Tetragonal Sc3NbNi2 from first principles

Sc3NbNi2 was derived from Sc3ZrPd2 (P4/mmm) by replacing Pd by Ni, then replacing Zr by Nb.

How was it computed?
r2SCAN: meta-GGA DFT (our DFT code), gave the structure
HSE06: hybrid DFT (our DFT code), relaxed for itself
PBEsol: plane-wave DFT (our DFT code), relaxed for itself

Computing times, on virtual CPUs of a shared AMD EPYC server
Method | k-points | One run
r2SCAN (our DFT code) | 11×11×3 | 27 s on 1 CPU
PBEsol (our DFT code) | 11×11×3 | 22 s on 1 CPU
MS1 (VASP) | 11×11×3 | not given
r2SCAN (our DFT code, second run) | 11×11×3 | 50 s on 1 CPU
HSE06 (our DFT code) | 9×9×3 | 29 s on 4 CPUs
HISS (our DFT code) | 9×9×3 | 30 s on 4 CPUs
One run is the wall time to compute the 6-atom cell from scratch, at fixed geometry with those k-points, plus any analysis of its bands, orbitals and charges, which differs between methods.

The properties listed below are for a state with no moment on Ni. HSE06 tends to make a metal's bands too wide and its moments too large, so a GGA is often nearer to measurement. The density of states is a broadened average over interpolated bands, and can be 20% or more from the value at the Fermi level itself.

Where are the atoms?
The crystal is tetragonal (P4/mmm). Its primitive cell in JSON:
{"lattice_angstrom": [[3.1071, 0.0, 0.0], [0.0, 3.1071, 0.0], [0.0, 0.0, 10.6928]], "species": ["Sc", "Sc", "Sc", "Nb", "Ni", "Ni"], "fractional": [[0.0, 0.0, 0.0], [0.0, 0.0, 0.298], [0.0, 0.0, 0.702], [0.5, 0.5, 0.5], [0.5, 0.5, 0.1478], [0.5, 0.5, 0.8522]]}

What does the calculation predict?
Formation energy (eV/atom): r2SCAN gives −0.257, HSE06 gives −0.262, PBEsol gives −0.265
Volume per atom (Å³): r2SCAN gives 17.20, HSE06 gives 17.28, PBEsol gives 16.70
Bulk modulus (GPa): r2SCAN gives 110, HSE06 gives 111, PBEsol gives 114
Density of states at E_F (states/eV per atom): r2SCAN gives 0.78, HSE06 gives 0.64, PBEsol gives 0.79
Shear modulus (GPa): r2SCAN gives 44, PBEsol gives 46
Debye temperature from elasticity (K): r2SCAN gives 364, PBEsol gives 371

It has no band gap in r2SCAN, and the states at the Fermi level are mainly Sc d and Nb d. It has none in HSE06 or HISS either.

What is known of its stability?
At 0 K, PBEsol finds no imaginary vibration at the zone centre.